Crystal record: Gd2Co3OsGe4 (P-4m2)

The starting structure is that of Ce2Co3RuGe4 (P-4m2), with Ce replaced by Gd, and Ru replaced by Os.

VASP relaxed the atoms and the lattice in PBE+U, with PBE PAW potentials (Co, Ge_d, Gd, Os), a 520 eV cutoff, Gaussian smearing of 0.1 eV, U = 6 eV on Gd f and 7×7×3 k-points along the computed cell's own vectors. The spins are collinear and spin–orbit coupling is left out, so no moment has an orbital part. An atom's moment is the part within a sphere round it, so the atoms' moments needn't add up to the cell's. In a test, such moments on V to Ni lay typically 0.2 to 0.4 μB from measured ordered moments. In a test, a search of spin orders like the one below ended with antiparallel spins for three in four known antiferromagnets, and with parallel ones for seven in eight ferromagnets.

Computing times, on virtual CPUs of a shared server
Method | k-points | Work | Runs | Total CPU time
PBE+U (VASP) | 7×7×3 | 1 cell of 10 atoms, relaxed | 5 | 2.6 h
A total includes any relaxation, mostly from another method's geometry, and further runs for band edges, spin states, other properties or references, whose cells and meshes can differ.

The PBE+U formation energy is against the pure elements, each relaxed by the same method, and has no fitted corrections. In a test on known compounds, such values lay typically 0.05 eV per atom from measured enthalpies, and over 0.18 in one case of ten. It doesn't show whether the crystal is stable against other compounds.

Net spin moment of the 10-atom cell: PBE+U gives 13.33 μB
Formation energy: PBE+U gives −0.527 eV/atom
Volume: PBE+U gives 16.83 Å³ per atom

In PBE+U the state given has antiparallel spins that don't cancel, and no gap or one of under 0.1 eV. Its spins started with sizes of 2.5 μB on Co and 7 μB on Gd. The crystal was first relaxed from a start with the spin of Gd opposed to those of the 3d metals, and two other patterns of signs were then tried at that geometry. The first state is the one given. The nearest other had antiparallel spins that don't cancel, with a net moment of 0.85 μB for this cell, and lay within 1 meV per atom of Co or Gd of it, above or below. So small a difference leaves the true order open. The relaxation kept the symmetry of the atoms and their starting spins. Any distortions of under 0.02 Å were then averaged out.

The crystal is tetragonal (P-4m2). Its 10-atom cell in JSON:
{"lattice_angstrom": [[4.0933, 0.0, 0.0], [0.0, 4.0933, 0.0], [0.0, 0.0, 10.0456]], "species": ["Co", "Co", "Co", "Ge", "Ge", "Ge", "Ge", "Gd", "Gd", "Os"], "fractional": [[0.0, 0.0, 0.5], [0.0, 0.0, 0.0], [0.5, 0.5, 0.5], [0.0, 0.5, 0.8734], [0.5, 0.0, 0.3862], [0.5, 0.0, 0.1266], [0.0, 0.5, 0.6138], [0.5, 0.0, 0.7443], [0.0, 0.5, 0.2557], [0.5, 0.5, 0.0]]}

Spin moments in μB, in the same order of atoms:
PBE+U: −0.55 −0.05 −0.50 −0.01 0.00 −0.01 0.00 6.91 6.91 −0.02